Relaxed structures: IrInO4

Films of IrInO4 with (001) faces were cut to different thicknesses. Each has the bulk's composition, and bare surfaces. Indices refer to the conventional cell of the ordered crystal (P21/c). On the tetragonal axes of the simpler crystal in which In and Ir aren't told apart, (001) is of the type {101}. The in-plane lattice was held at the bulk's, and all atoms relaxed.

IrInO4 (P21/c), relaxed in r2SCAN:
{"group": "P2_1/c", "cell": {"a": 5.71, "b": 4.695, "c": 5.533, "beta": 108.62}, "sites": [["In", "2a", 0, 0, 0], ["Ir", "2d", 0.5, 0, 0.5], ["O", "4e", 0.1674, 0.158, 0.3724], ["O", "4e", 0.3738, 0.7062, 0.6693]]}

IrInO4 (P21/c), relaxed in PBEsol:
{"group": "P2_1/c", "cell": {"a": 5.712, "b": 4.69, "c": 5.514, "beta": 108.41}, "sites": [["In", "2a", 0, 0, 0], ["Ir", "2d", 0.5, 0, 0.5], ["O", "4e", 0.1682, 0.1559, 0.3738], ["O", "4e", 0.3746, 0.7056, 0.6708]]}

The (001) surface of IrInO4 (P21/c), 5.2 Å film, relaxed in r2SCAN:
12
Lattice="5.7094 0 0 0 4.6957 0 0 0 17.4032" pbc="T T F"
O 3.587 3.64 6.491
O 0.52 3.176 6.666
In 1.92 4.531 7.449
Ir 4.689 2.545 7.458
O 2.929 1.588 8.009
O 5.592 0.956 8.145
O 4.469 3.303 9.258
O 1.423 3.935 9.395
Ir 5.372 0.197 9.945
In 2.432 2.184 9.954
O 3.832 0.828 10.737
O 0.766 1.292 10.912

The (001) surface of IrInO4 (P21/c), 5.2 Å film, relaxed in PBEsol:
12
Lattice="5.7118 0 0 0 4.6896 0 0 0 17.4032" pbc="T T F"
O 3.613 3.649 6.487
O 0.518 3.162 6.666
In 1.933 4.512 7.444
Ir 4.69 2.538 7.469
O 2.934 1.602 8.001
O 5.577 0.95 8.134
O 4.489 3.294 9.27
O 1.421 3.947 9.402
Ir 5.376 0.193 9.934
In 2.421 2.167 9.959
O 3.836 0.818 10.737
O 0.741 1.304 10.916

The (001) surface of IrInO4 (P21/c), 7.8 Å film, relaxed in r2SCAN:
18
Lattice="5.7094 0 0 0 4.6957 0 0 0 20.019" pbc="T T F"
O 3.589 3.661 6.525
O 0.532 3.141 6.651
Ir 4.699 2.532 7.446
In 1.876 4.624 7.43
O 2.956 1.619 8.027
O 5.624 0.973 8.218
O 4.476 3.27 9.215
O 1.446 3.926 9.333
Ir 5.466 0 10.009
In 2.611 2.348 10.009
O 3.777 0.769 10.686
O 0.747 1.426 10.804
O 5.308 3.723 11.801
O 2.266 3.077 11.992
In 3.347 0.072 12.589
Ir 0.523 2.163 12.573
O 4.691 1.555 13.368
O 1.634 1.035 13.494

The (001) surface of IrInO4 (P21/c), 7.8 Å film, relaxed in PBEsol:
18
Lattice="5.7118 0 0 0 4.6896 0 0 0 20.019" pbc="T T F"
O 3.628 3.668 6.525
O 0.542 3.102 6.655
In 1.89 4.598 7.423
Ir 4.704 2.515 7.461
O 2.97 1.622 8.022
O 5.633 0.963 8.232
O 4.482 3.262 9.223
O 1.443 3.926 9.337
Ir 5.468 0 10.009
In 2.613 2.345 10.009
O 3.782 0.763 10.682
O 0.743 1.428 10.796
O 5.304 3.726 11.787
O 2.256 3.068 11.997
In 3.335 0.092 12.596
Ir 0.521 2.174 12.558
O 4.683 1.588 13.364
O 1.597 1.021 13.494

The (001) surface of IrInO4 (P21/c), 10.5 Å film, relaxed in r2SCAN:
24
Lattice="5.7094 0 0 0 4.6957 0 0 0 22.6348" pbc="T T F"
O 3.59 3.66 6.517
O 0.525 3.149 6.652
In 1.884 4.607 7.427
Ir 4.694 2.537 7.451
O 2.949 1.614 8.014
O 5.624 1.003 8.244
O 4.459 3.269 9.215
O 1.443 3.931 9.336
Ir 5.461 0.009 9.994
In 2.552 2.265 10.002
O 3.77 0.716 10.683
O 0.732 1.413 10.875
O 5.361 3.761 11.76
O 2.323 3.064 11.951
Ir 0.632 2.357 12.64
In 3.542 4.613 12.633
O 4.651 1.583 13.299
O 1.635 0.922 13.42
O 0.469 3.35 14.39
O 3.144 3.962 14.621
Ir 1.399 0.189 15.184
In 4.209 2.26 15.207
O 5.568 0.801 15.982
O 2.504 1.313 16.118

The (001) surface of IrInO4 (P21/c), 10.5 Å film, relaxed in PBEsol:
24
Lattice="5.7118 0 0 0 4.6896 0 0 0 22.6348" pbc="T T F"
O 3.636 3.674 6.519
O 0.542 3.114 6.658
In 1.908 4.584 7.424
Ir 4.706 2.526 7.467
O 2.967 1.624 8.012
O 5.636 1 8.267
O 4.467 3.271 9.223
O 1.451 3.941 9.346
Ir 5.469 0.01 9.995
In 2.551 2.258 10.004
O 3.78 0.715 10.682
O 0.728 1.421 10.882
O 5.368 3.766 11.753
O 2.315 3.059 11.953
Ir 0.626 2.355 12.64
In 3.545 4.603 12.631
O 4.645 1.596 13.289
O 1.629 0.926 13.412
O 0.46 3.345 14.368
O 3.129 3.969 14.623
Ir 1.39 0.181 15.168
In 4.188 2.24 15.21
O 5.554 0.769 15.977
O 2.46 1.329 16.116

The (001) surface of IrInO4 (P21/c), 13.1 Å film, relaxed in r2SCAN:
30
Lattice="5.7094 0 0 0 4.6957 0 0 0 25.2506" pbc="T T F"
O 3.578 3.653 6.513
O 0.516 3.144 6.649
Ir 4.684 2.531 7.445
In 1.871 4.604 7.424
O 2.942 1.606 8.008
O 5.621 0.997 8.24
O 4.448 3.265 9.212
O 1.431 3.922 9.335
Ir 5.454 0.003 9.997
In 2.548 2.268 9.992
O 3.766 0.726 10.675
O 0.737 1.387 10.887
O 5.34 3.757 11.761
O 2.309 3.064 11.948
In 3.482 0 12.625
Ir 0.627 2.348 12.625
O 4.655 1.632 13.303
O 1.624 0.938 13.489
O 0.517 3.308 14.364
O 3.198 3.97 14.576
In 4.416 2.428 15.258
Ir 1.51 4.693 15.254
O 5.533 0.774 15.916
O 2.516 1.431 16.039
O 1.343 3.699 17.01
O 4.022 3.09 17.242
In 5.093 0.092 17.826
Ir 2.279 2.164 17.806
O 0.738 1.551 18.601
O 3.386 1.042 18.737

The (001) surface of IrInO4 (P21/c), 13.1 Å film, relaxed in PBEsol:
30
Lattice="5.7118 0 0 0 4.6896 0 0 0 25.2506" pbc="T T F"
O 3.629 3.66 6.518
O 0.54 3.103 6.661
In 1.901 4.576 7.424
Ir 4.702 2.514 7.465
O 2.967 1.609 8.01
O 5.641 0.989 8.266
O 4.463 3.258 9.224
O 1.446 3.926 9.349
In 2.554 2.257 9.997
Ir 5.469 4.688 10.001
O 3.782 0.718 10.675
O 0.741 1.388 10.899
O 5.349 3.757 11.757
O 2.312 3.049 11.955
In 3.483 0 12.625
Ir 0.627 2.345 12.625
O 4.655 1.641 13.296
O 1.618 0.933 13.494
O 0.514 3.302 14.351
O 3.184 3.972 14.576
Ir 1.498 0.001 15.25
In 4.413 2.433 15.253
O 5.521 0.764 15.901
O 2.504 1.431 16.027
O 1.326 3.7 16.984
O 4 3.081 17.241
In 5.066 0.114 17.826
Ir 2.264 2.176 17.785
O 0.715 1.586 18.589
O 3.338 1.029 18.732
